Crystal record: Zr4TiGa (P4/mmm)

Zr4TiGa was derived from Zr4TiZn (P4/mmm) by replacing Zn by Ga.

r2SCAN: meta-GGA DFT, gave the structure
HSE06: hybrid DFT, relaxed for itself
PBEsol: plane-wave DFT, relaxed for itself
MACE-MPA-0: machine-learned potential, relaxed for itself

Computing times, on virtual CPUs of a shared Intel Xeon server
Method | k-points | One run
r2SCAN | 12×12×3 | 2.4 min on 1 CPU
PBEsol | 12×12×3 | 3 min on 1 CPU
HSE06 | 10×10×3 | 2.1 min on 4 CPUs
MACE-MPA-0 | n/a | 1.2 s on 1 CPU
PBEsol+DMFT (w2dynamics) | 12×12×4 | not given
One run is the wall time to compute the 6-atom cell from scratch, at fixed geometry with those k-points, plus any analysis of its bands, orbitals and charges, which differs between methods. DMFT's k-points and times are for primitive cells, which can have fewer atoms, and one run covers its bands and all the iterations of its loop.

HSE06 tends to make a metal's bands too wide and its moments too large, so a GGA is often nearer to measurement. The density of states is a broadened average over interpolated bands, and can be 20% or more from the value at the Fermi level itself.

The crystal is tetragonal (P4/mmm). Its primitive cell in extended XYZ format, in Å:
6
Lattice="3.1308 0 0 0 3.1308 0 0 0 12.7708" pbc="T T T"
Ti 0 0 0
Ga 1.565 1.565 6.385
Zr 0 0 4.453
Zr 0 0 8.317
Zr 1.565 1.565 2.075
Zr 1.565 1.565 10.696

At 0 K, r2SCAN finds no imaginary vibration at the zone centre, though MACE-MPA-0 finds it unstable, with imaginary vibration in a supercell of 24 atoms (down to 52i cm⁻¹).

Property | Method and value
Formation energy (eV/atom) | r2SCAN gives −0.148, HSE06 gives −0.127, PBEsol gives −0.157, MACE-MPA-0 gives −0.154
Volume per atom (Å³) | r2SCAN gives 20.86, HSE06 gives 20.89, PBEsol gives 20.04, MACE-MPA-0 gives 20.90
Bulk modulus (GPa) | HSE06 gives 103, PBEsol gives 106, MACE-MPA-0 gives 104
Density of states at E_F (states/eV per atom) | r2SCAN gives 1.09, HSE06 gives 0.86, PBEsol gives 1.10
Shear modulus (GPa) | HSE06 gives 45, PBEsol gives 35, MACE-MPA-0 gives 26
Debye temperature from elasticity (K) | HSE06 gives 322, PBEsol gives 283, MACE-MPA-0 gives 244

It has no band gap in r2SCAN, and the states at the Fermi level are mainly Zr d and Ti d. It has none in HSE06 either. Dynamical mean-field theory (PBEsol+DMFT in w2dynamics; U = 3.7 eV and J = 0.57 eV on Ti d) describes the paramagnet at 600 K. Such results depend on U and J. The paramagnet is a Fermi liquid. It has a mass enhancement of 1.1 and no large unscreened d moment.